CdSnSTe (Pmm2)

CdSnSTe was built from CdHgSTe (Pmm2; itself made from CdTe by substitution) by replacing Hg by Sn.

Method
The geometry is from r2SCAN (our DFT code, 500 eV cutoff) under symmetry constraints. Values from PBEsol (our DFT code), the machine-learned potential PET-OMAD-S and MS0 (VASP) follow a separate relaxation.

Computing times, on virtual CPUs of a shared AMD EPYC server
Method | k-points | One run
r2SCAN (our DFT code) | 9×9×6 | 69 s on 1 CPU
r2SCAN (VASP) | 9×9×6 | not given
PBEsol (our DFT code) | 9×9×6 | 41 s on 1 CPU
MS0 (VASP) | 9×9×6 | not given
TPSS (VASP) | 9×9×6 | not given
HSE06 (our DFT code) | 9×9×6 | 54 s on 6 CPUs
PET-OMAD-S | n/a | under 1 s on 1 CPU
One run is the wall time to compute the 4-atom cell from scratch, at fixed geometry with those k-points, plus any analysis of its bands, orbitals and charges, which differs between methods.

The cell's proportions changed by 70% as it relaxed. The formation energy's elemental references include the S8 molecule. MS0 is the first meta-GGA “made simple”. The density of states is a broadened average over interpolated bands, and can be 20% or more from the value at the Fermi level itself.

Structure
Orthorhombic, Pmm2 (No. 25), with a = 4.333 Å, b = 5.588 Å, c = 4.680 Å
S 1c (1/2, 0, 0.677)
Cd 1a (0, 0, 0.971)
Te 1b (0, 1/2, 0.204)
Sn 1d (1/2, 1/2, 0.648)

Properties
Property | r2SCAN | PBEsol | PET-OMAD-S | MS0
Formation energy (eV/atom) | −0.422 | −0.354 | −0.353 | −0.324
Volume per atom (Å³) | 28.33 | 27.03 | 27.12 | 27.80
Bulk modulus (GPa) | n/a | 38 | 33 | n/a
Density of states at E_F (states/eV per atom) | 0.05 | 0.09 | n/a | 0.06
Shear modulus (GPa) | n/a | 20 | 18 | n/a
Debye temperature from elasticity (K) | n/a | 203 | 191 | n/a
Highest phonon at Γ (cm⁻¹) | 235 | 232 | 238 | n/a

It has no band gap in r2SCAN. It has none in HSE06 either.

Stability
At 0 K, r2SCAN finds it unstable, with imaginary vibration at the zone centre (down to 37i cm⁻¹), though PBEsol finds no imaginary vibration at the zone centre.